Relaxed structures: BaZnIn3

In BaZnIn3, every Zn atom was replaced by Li, Cu, Cd or Hg. Each began in the structure of BaZnIn3, and the atoms and the lattice relaxed within its symmetry.

BaZnIn3 (I-4m2), relaxed in PBEsol:
{"group": "I-4m2", "cell": {"a": 4.77, "c": 11.872}, "sites": [["Ba", "2a", 0, 0, 0], ["In", "2c", 0, 0.5, 0.25], ["In", "4e", 0, 0, 0.3808], ["Zn", "2d", 0, 0.5, 0.75]]}

BaZnIn3 (I-4m2), relaxed in HISS:
{"group": "I-4m2", "cell": {"a": 4.786, "c": 12.143}, "sites": [["Ba", "2a", 0, 0, 0], ["In", "2c", 0, 0.5, 0.25], ["In", "4e", 0, 0, 0.3823], ["Zn", "2d", 0, 0.5, 0.75]]}

BaLiIn3 (I-4m2), relaxed in r2SCAN:
{"group": "I-4m2", "cell": {"a": 4.844, "c": 12.34}, "sites": [["Ba", "2a", 0, 0, 0], ["In", "2c", 0, 0.5, 0.25], ["In", "4e", 0, 0, 0.3823], ["Li", "2d", 0, 0.5, 0.75]]}

BaLiIn3 (I-4m2), relaxed in HSE06:
{"group": "I-4m2", "cell": {"a": 4.837, "c": 12.396}, "sites": [["Ba", "2a", 0, 0, 0], ["In", "2c", 0, 0.5, 0.25], ["In", "4e", 0, 0, 0.3828], ["Li", "2d", 0, 0.5, 0.75]]}

BaCuIn3 (I-4m2), unstable to distortion according to a learned potential, relaxed in r2SCAN:
{"group": "I-4m2", "cell": {"a": 4.76, "c": 11.941}, "sites": [["Ba", "2a", 0, 0, 0], ["Cu", "2d", 0, 0.5, 0.75], ["In", "2c", 0, 0.5, 0.25], ["In", "4e", 0, 0, 0.3776]]}

BaCuIn3 (I-4m2), unstable to distortion according to a learned potential, relaxed in HSE06:
{"group": "I-4m2", "cell": {"a": 4.787, "c": 11.96}, "sites": [["Ba", "2a", 0, 0, 0], ["Cu", "2d", 0, 0.5, 0.75], ["In", "2c", 0, 0.5, 0.25], ["In", "4e", 0, 0, 0.3783]]}

BaCdIn3 (I-4m2), relaxed in HSE06:
{"group": "I-4m2", "cell": {"a": 4.881, "c": 12.423}, "sites": [["Ba", "2a", 0, 0, 0], ["Cd", "2d", 0, 0.5, 0.75], ["In", "2c", 0, 0.5, 0.25], ["In", "4e", 0, 0, 0.3852]]}

BaHgIn3 (I-4m2), relaxed in r2SCAN:
{"group": "I-4m2", "cell": {"a": 4.973, "c": 12.01}, "sites": [["Ba", "2a", 0, 0, 0], ["Hg", "2d", 0, 0.5, 0.75], ["In", "2c", 0, 0.5, 0.25], ["In", "4e", 0, 0, 0.3815]]}

BaHgIn3 (I-4m2), relaxed in HISS:
{"group": "I-4m2", "cell": {"a": 4.902, "c": 12.197}, "sites": [["Ba", "2a", 0, 0, 0], ["Hg", "2d", 0, 0.5, 0.75], ["In", "2c", 0, 0.5, 0.25], ["In", "4e", 0, 0, 0.3836]]}

BaHgIn3 (I-4m2), relaxed in HSE06:
{"group": "I-4m2", "cell": {"a": 4.937, "c": 12.211}, "sites": [["Ba", "2a", 0, 0, 0], ["Hg", "2d", 0, 0.5, 0.75], ["In", "2c", 0, 0.5, 0.25], ["In", "4e", 0, 0, 0.3832]]}

BaLiIn3 (I-4m2), held on the lattice of BaZnIn3, relaxed in PBEsol:
{"group": "I-4m2", "cell": {"a": 4.77, "c": 11.872}, "sites": [["Ba", "2a", 0, 0, 0], ["In", "2c", 0, 0.5, 0.25], ["In", "4e", 0, 0, 0.3816], ["Li", "2d", 0, 0.5, 0.75]]}

BaLiIn3 (I-4m2), held on the lattice of BaZnIn3, relaxed in r2SCAN:
{"group": "I-4m2", "cell": {"a": 4.828, "c": 12.01}, "sites": [["Ba", "2a", 0, 0, 0], ["In", "2c", 0, 0.5, 0.25], ["In", "4e", 0, 0, 0.3815], ["Li", "2d", 0, 0.5, 0.75]]}

BaLiIn3 (I-4m2), held on the lattice of BaZnIn3, relaxed in HSE06:
{"group": "I-4m2", "cell": {"a": 4.814, "c": 12.174}, "sites": [["Ba", "2a", 0, 0, 0], ["In", "2c", 0, 0.5, 0.25], ["In", "4e", 0, 0, 0.3824], ["Li", "2d", 0, 0.5, 0.75]]}
